Relaxed structures: MgLa2Y

In MgLa2Y, one Y atom in 8 was replaced by Hf or Ta. All runs used one cell of 32 atoms, in which the atoms and the lattice relaxed.

MgLa2Y (P4mm), relaxed in r2SCAN+SOC:
{"group": "P4mm", "cell": {"a": 3.784, "c": 9.176}, "sites": [["La", "1a", 0, 0, 0.9996], ["La", "1b", 0.5, 0.5, 0.7193], ["Mg", "1b", 0.5, 0.5, 0.2383], ["Y", "1a", 0, 0, 0.447]]}

MgLa2Y (P4mm), relaxed in HSE06:
{"group": "P4mm", "cell": {"a": 3.828, "c": 9.173}, "sites": [["La", "1a", 0, 0, 0.0069], ["La", "1b", 0.5, 0.5, 0.7168], ["Mg", "1b", 0.5, 0.5, 0.2388], ["Y", "1a", 0, 0, 0.4417]]}

MgLa2Y (P4mm), relaxed in HSE12s:
{"group": "P4mm", "cell": {"a": 3.847, "c": 9.206}, "sites": [["La", "1a", 0, 0, 0.008], ["La", "1b", 0.5, 0.5, 0.7159], ["Mg", "1b", 0.5, 0.5, 0.2394], ["Y", "1a", 0, 0, 0.4407]]}

Hf substituting for Y in MgLa2Y (P4mm), 1 in 8, relaxed in r2SCAN:
{"group": "I4mm", "cell": {"a": 10.573, "c": 18.415}, "sites": [["Hf", "2a", 0, 0, 0.2414], ["La", "2a", 0, 0, 0.4812], ["La", "2a", 0, 0, 0.9781], ["La", "4b", 0, 0.5, 0.0134], ["La", "8c", 0.25, 0.25, 0.0001], ["La", "8d", 0, 0.258, 0.356], ["La", "8d", 0, 0.2873, 0.8593], ["Mg", "8d", 0, 0.2189, 0.1208], ["Mg", "8d", 0, 0.2253, 0.6209], ["Y", "2a", 0, 0, 0.7444], ["Y", "4b", 0, 0.5, 0.2085], ["Y", "8c", 0.2453, 0.2453, 0.2247]]}

Hf substituting for Y in MgLa2Y (P4mm), 1 in 8, relaxed in PBEsol:
{"group": "I4mm", "cell": {"a": 10.263, "c": 18.304}, "sites": [["Hf", "2a", 0, 0, 0.2369], ["La", "2a", 0, 0, 0.4894], ["La", "2a", 0, 0, 0.9871], ["La", "4b", 0, 0.5, 0.0022], ["La", "8c", 0.2496, 0.2496, 0.4951], ["La", "8d", 0, 0.2501, 0.3576], ["La", "8d", 0, 0.2604, 0.8606], ["Mg", "8d", 0, 0.232, 0.1199], ["Mg", "8d", 0, 0.24, 0.6193], ["Y", "2a", 0, 0, 0.7341], ["Y", "4b", 0, 0.5, 0.2211], ["Y", "8c", 0.2453, 0.2453, 0.228]]}

Hf substituting for Y in MgLa2Y (P4mm), 1 in 8, relaxed in r2SCAN+SOC:
{"group": "I4mm", "cell": {"a": 10.58, "c": 18.409}, "sites": [["Hf", "2a", 0, 0, 0.2409], ["La", "2a", 0, 0, 0.4818], ["La", "2a", 0, 0, 0.9785], ["La", "4b", 0, 0.5, 0.0133], ["La", "8c", 0.2499, 0.2499, 0.5002], ["La", "8d", 0, 0.2578, 0.356], ["La", "8d", 0, 0.2857, 0.8593], ["Mg", "8d", 0, 0.2193, 0.1208], ["Mg", "8d", 0, 0.2258, 0.621], ["Y", "2a", 0, 0, 0.7439], ["Y", "4b", 0, 0.5, 0.2089], ["Y", "8c", 0.2452, 0.2452, 0.2246]]}

Hf substituting for Y in MgLa2Y (P4mm), 1 in 8, relaxed in HSE06:
{"group": "I4mm", "cell": {"a": 10.618, "c": 18.606}, "sites": [["Hf", "2a", 0, 0, 0.2413], ["La", "2a", 0, 0, 0.482], ["La", "2a", 0, 0, 0.9758], ["La", "4b", 0, 0.5, 0.0156], ["La", "8c", 0.249, 0.249, 0.5026], ["La", "8d", 0, 0.2563, 0.355], ["La", "8d", 0, 0.2878, 0.859], ["Mg", "8d", 0, 0.2193, 0.1199], ["Mg", "8d", 0, 0.226, 0.6215], ["Y", "2a", 0, 0, 0.7454], ["Y", "4b", 0, 0.5, 0.2083], ["Y", "8c", 0.2447, 0.2447, 0.2231]]}

Ta substituting for Y in MgLa2Y (P4mm), 1 in 8, relaxed in r2SCAN:
{"group": "I4mm", "cell": {"a": 10.51, "c": 18.454}, "sites": [["La", "2a", 0, 0, 0.4825], ["La", "2a", 0, 0, 0.9773], ["La", "4b", 0, 0.5, 0.0132], ["La", "8c", 0.2493, 0.2493, 0.5002], ["La", "8d", 0, 0.2505, 0.3544], ["La", "8d", 0, 0.2884, 0.8589], ["Mg", "8d", 0, 0.2145, 0.1215], ["Mg", "8d", 0, 0.2255, 0.6221], ["Ta", "2a", 0, 0, 0.2416], ["Y", "2a", 0, 0, 0.7447], ["Y", "4b", 0, 0.5, 0.2087], ["Y", "8c", 0.242, 0.242, 0.2246]]}

Ta substituting for Y in MgLa2Y (P4mm), 1 in 8, relaxed in PBEsol:
{"group": "I4mm", "cell": {"a": 10.208, "c": 18.296}, "sites": [["La", "2a", 0, 0, 0.4887], ["La", "2a", 0, 0, 0.9843], ["La", "4b", 0, 0.5, 0.0029], ["La", "8c", 0.2491, 0.2491, 0.4949], ["La", "8d", 0, 0.2481, 0.3565], ["La", "8d", 0, 0.2628, 0.8602], ["Mg", "8d", 0, 0.2251, 0.1208], ["Mg", "8d", 0, 0.2382, 0.6201], ["Ta", "2a", 0, 0, 0.2396], ["Y", "2a", 0, 0, 0.7355], ["Y", "4b", 0, 0.5, 0.2198], ["Y", "8c", 0.2419, 0.2419, 0.2281]]}

Ta substituting for Y in MgLa2Y (P4mm), 1 in 8, relaxed in r2SCAN+SOC:
{"group": "I4mm", "cell": {"a": 10.513, "c": 18.47}, "sites": [["La", "2a", 0, 0, 0.4833], ["La", "2a", 0, 0, 0.9775], ["La", "4b", 0, 0.5, 0.0134], ["La", "8c", 0.249, 0.249, 0.5002], ["La", "8d", 0, 0.2503, 0.3543], ["La", "8d", 0, 0.2866, 0.8589], ["Mg", "8d", 0, 0.215, 0.1213], ["Mg", "8d", 0, 0.226, 0.6222], ["Ta", "2a", 0, 0, 0.2407], ["Y", "2a", 0, 0, 0.7442], ["Y", "4b", 0, 0.5, 0.2092], ["Y", "8c", 0.2418, 0.2418, 0.2244]]}

Ta substituting for Y in MgLa2Y (P4mm), 1 in 8, relaxed in HSE06:
{"group": "I4mm", "cell": {"a": 10.548, "c": 18.685}, "sites": [["La", "2a", 0, 0, 0.484], ["La", "2a", 0, 0, 0.9755], ["La", "4b", 0, 0.5, 0.0161], ["La", "8c", 0.2476, 0.2476, 0.5025], ["La", "8d", 0, 0.2485, 0.3531], ["La", "8d", 0, 0.2884, 0.8582], ["Mg", "8d", 0, 0.2147, 0.1203], ["Mg", "8d", 0, 0.2261, 0.6231], ["Ta", "2a", 0, 0, 0.2414], ["Y", "2a", 0, 0, 0.7455], ["Y", "4b", 0, 0.5, 0.2086], ["Y", "8c", 0.2405, 0.2405, 0.2229]]}

Ta substituting for Y in MgLa2Y (P4mm), 1 in 8, relaxed in HSE12s:
{"group": "I4mm", "cell": {"a": 10.583, "c": 18.843}, "sites": [["La", "2a", 0, 0, 0.4882], ["La", "2a", 0, 0, 0.9789], ["La", "4b", 0, 0.5, 0.0167], ["La", "8c", 0.2478, 0.2478, 0.5029], ["La", "8d", 0, 0.2456, 0.3519], ["La", "8d", 0, 0.2818, 0.8582], ["Mg", "8d", 0, 0.2159, 0.1207], ["Mg", "8d", 0, 0.2281, 0.6231], ["Ta", "2a", 0, 0, 0.2384], ["Y", "2a", 0, 0, 0.7422], ["Y", "4b", 0, 0.5, 0.21], ["Y", "8c", 0.2409, 0.2409, 0.2219]]}
